Relaxed structures: HfZr2N3

Biaxial strain was applied to HfZr2N3 in the (0001) plane. Positive strain is tensile. Indices refer to the conventional cell of the ordered crystal (P-3m1). On the cubic axes of the simpler crystal in which Zr and Hf aren't told apart, (0001) is of the type {111}. The atoms and the rest of the lattice relaxed, so that the only stress is the imposed one.

HfZr2N3 (P-3m1), -1% biaxial strain in the (0001) plane, relaxed in PBE (VASP):
{"group": "P-3m1", "cell": {"a": 3.201, "c": 16.03}, "sites": [["Hf", "2d", "1/3", "2/3", 0.334], ["N", "2c", 0, 0, 0.2543], ["N", "2d", "1/3", "2/3", 0.0835], ["N", "2d", "1/3", "2/3", 0.587], ["Zr", "1a", 0, 0, 0], ["Zr", "1b", 0, 0, 0.5], ["Zr", "2d", "1/3", "2/3", 0.833]]}

HfZr2N3 (P-3m1), +1% biaxial strain in the (0001) plane, relaxed in PBE (VASP):
{"group": "P-3m1", "cell": {"a": 3.266, "c": 15.746}, "sites": [["Hf", "2d", "1/3", "2/3", 0.3342], ["N", "2c", 0, 0, 0.2541], ["N", "2d", "1/3", "2/3", 0.0837], ["N", "2d", "1/3", "2/3", 0.5868], ["Zr", "1a", 0, 0, 0], ["Zr", "1b", 0, 0, 0.5], ["Zr", "2d", "1/3", "2/3", 0.8332]]}

HfZr2N3 (P-3m1), +2% biaxial strain in the (0001) plane, relaxed in PBE (VASP):
{"group": "P-3m1", "cell": {"a": 3.298, "c": 15.618}, "sites": [["Hf", "2d", "1/3", "2/3", 0.3343], ["N", "2c", 0, 0, 0.254], ["N", "2d", "1/3", "2/3", 0.0838], ["N", "2d", "1/3", "2/3", 0.5867], ["Zr", "1a", 0, 0, 0], ["Zr", "1b", 0, 0, 0.5], ["Zr", "2d", "1/3", "2/3", 0.8333]]}

HfZr2N3 (P-3m1), +2% biaxial strain in the (0001) plane, other dimensions held, relaxed in PBE (VASP):
{"group": "P-3m1", "cell": {"a": 3.298, "c": 15.886}, "sites": [["Hf", "2d", "1/3", "2/3", 0.3342], ["N", "2c", 0, 0, 0.2543], ["N", "2d", "1/3", "2/3", 0.0837], ["N", "2d", "1/3", "2/3", 0.5871], ["Zr", "1a", 0, 0, 0], ["Zr", "1b", 0, 0, 0.5], ["Zr", "2d", "1/3", "2/3", 0.8333]]}
